Relaxed structures: ZrSnS4

Superlattices of ZrSnS4 and HfSnS4 were built with (100) interfaces. Each has n planes of Zr and then n of Hf, and n was varied. Indices refer to the conventional cell of the ordered crystal (C2/m). On the hexagonal axes of the simpler crystal in which Sn and Zr aren't told apart, (100) is of the type {0001}. Each stands free: its atoms and lattice relaxed, so the two kinds of layer share one in-plane lattice. The two pure crystals are given unstrained, in the same structure.

ZrSnS4 (C2/m), relaxed in LDA (GPAW):
{"group": "C2/m", "cell": {"a": 12.77, "b": 3.598, "c": 6.346, "beta": 118.1}, "sites": [["S", "4i", 0.1289, 0.5, 0.9624], ["S", "4i", 0.1295, 0, 0.4589], ["Sn", "2d", 0, 0.5, 0.5], ["Zr", "2a", 0, 0, 0]]}

HfZrSn2S8 (P2/m), 1 + 1 superlattice, relaxed in rev-vdW-DF2 (VASP):
{"group": "P2/m", "cell": {"a": 6.421, "b": 3.65, "c": 11.672, "beta": 91.24}, "sites": [["Hf", "1a", 0, 0, 0], ["S", "2m", 0.3278, 0, 0.8741], ["S", "2m", 0.3356, 0, 0.3736], ["S", "2n", 0.1628, 0.5, 0.1248], ["S", "2n", 0.1687, 0.5, 0.6268], ["Sn", "1c", 0, 0, 0.5], ["Sn", "1e", 0.5, 0.5, 0], ["Zr", "1h", 0.5, 0.5, 0.5]]}

HfZrSn2S8 (P2/m), 1 + 1 superlattice, relaxed in LDA (GPAW):
{"group": "P2/m", "cell": {"a": 6.335, "b": 3.591, "c": 11.267, "beta": 91.42}, "sites": [["Hf", "1a", 0, 0, 0], ["S", "2m", 0.3268, 0, 0.8711], ["S", "2m", 0.3343, 0, 0.3707], ["S", "2n", 0.1645, 0.5, 0.1281], ["S", "2n", 0.1703, 0.5, 0.6297], ["Sn", "1c", 0, 0, 0.5], ["Sn", "1e", 0.5, 0.5, 0], ["Zr", "1h", 0.5, 0.5, 0.5]]}

HfZrSn2S8 (P21/m), 2 + 2 superlattice, relaxed in rev-vdW-DF2 (VASP):
{"group": "P2_1/m", "cell": {"a": 6.421, "b": 3.654, "c": 23.305, "beta": 91.27}, "sites": [["Hf", "2e", 0.2494, 0.25, 0.3752], ["S", "2e", 0.0783, 0.75, 0.5619], ["S", "2e", 0.0802, 0.75, 0.0615], ["S", "2e", 0.0859, 0.75, 0.8116], ["S", "2e", 0.0866, 0.75, 0.3126], ["S", "2e", 0.4123, 0.75, 0.4376], ["S", "2e", 0.4151, 0.75, 0.9381], ["S", "2e", 0.4182, 0.75, 0.1885], ["S", "2e", 0.4232, 0.75, 0.6879], ["Sn", "2e", 0.2495, 0.25, 0.125], ["Sn", "2e", 0.2505, 0.25, 0.625], ["Zr", "2e", 0.2506, 0.25, 0.8748]]}
